Co2HfZr2S8 (C2/m)

Co2HfZr2S8 was built from Mn2Zr3S8 (C2/m) by replacing 33.3% of the Zr by Hf in an ordered pattern, then replacing Mn by Co.

How was it computed?
Structure relaxed by PBEsol in the program GPAW. Also run on that structure: OFR2 (VASP). Relaxed separately: the machine-learned potential PET-OMat-S and r2SCAN (VASP).

Computing times, on virtual CPUs of a shared Intel Xeon server
Method | k-points | One run
PBEsol (GPAW) | 5×5×5 | 3.9 min on 6 CPUs
OFR2 (VASP) | 5×5×5 | not given
r2SCAN (VASP) | 5×5×5 | not given
HSE06 (VASP) | 3×3×3 | not given
HSE03 (VASP) | 3×3×3 | not given
PET-OMat-S | n/a | under 1 s on 1 CPU
PBEsol+DMFT (w2dynamics) | 6×6×6 | not given
One run is the wall time to compute the 13-atom cell from scratch, at fixed geometry with those k-points, plus any analysis of its bands, orbitals and charges, which differs between methods. DMFT's k-points and times are for primitive cells, which can have fewer atoms, and one run covers its bands and all the iterations of its loop.

The properties listed below are for a state with no moment on Co. The formation energy's elemental references include the S8 molecule. OFR2 is an orbital-free form of r2SCAN, made for metals, which takes the density's Laplacian in place of the kinetic energy density. The density of states is a broadened average over interpolated bands, and can be 20% or more from the value at the Fermi level itself. A review of the runs doubts the band gap, density of states, volume per atom and formation energy from r2SCAN (VASP), HSE06 (VASP) and HSE03 (VASP), as a missing or small moment may come from starting with too little spin, or none.

Where are the atoms?
data_Co2HfZr2S8
_symmetry_space_group_name_H-M 'C2/m'
_symmetry_Int_Tables_number 12
_cell_length_a 10.953
_cell_length_b 6.968
_cell_length_c 6.015
_cell_angle_alpha 90
_cell_angle_beta 91.17
_cell_angle_gamma 90
loop_
_atom_site_label
_atom_site_fract_x
_atom_site_fract_y
_atom_site_fract_z
S1 0.141 0 0.329
S2 0.6174 0 0.3013
S3 0.3546 0.2557 0.1554
Co1 0.7387 0 0.0131
Hf1 0 0 0
Zr1 0 0.2541 0.5

What is known of its stability?
At 0 K, PET-OMat-S finds no imaginary vibration at the zone centre.

What does the calculation predict?
Property | PBEsol | PET-OMat-S | OFR2 | r2SCAN
Formation energy (eV/atom) | −1.158 | −1.080 | n/a | −1.250
Volume per atom (Å³) | 17.65 | 18.75 | n/a | 18.63
Bulk modulus (GPa) | n/a | 71 | n/a | n/a
Density of states within 0.4 eV of E_F (states/eV per atom) | 0.47 | n/a | 0.42 | 0.40

It has no band gap in PBEsol. Dynamical mean-field theory (PBEsol+DMFT in w2dynamics; U = 7.3 eV and J = 0.88 eV on Co d; a static U of 3 eV on S p) describes the paramagnet at 600 K. Such results depend on U and J, and some true Mott insulators stay metals. The paramagnet is a Fermi liquid. It has a mass enhancement of 1.5 and no large unscreened d moment.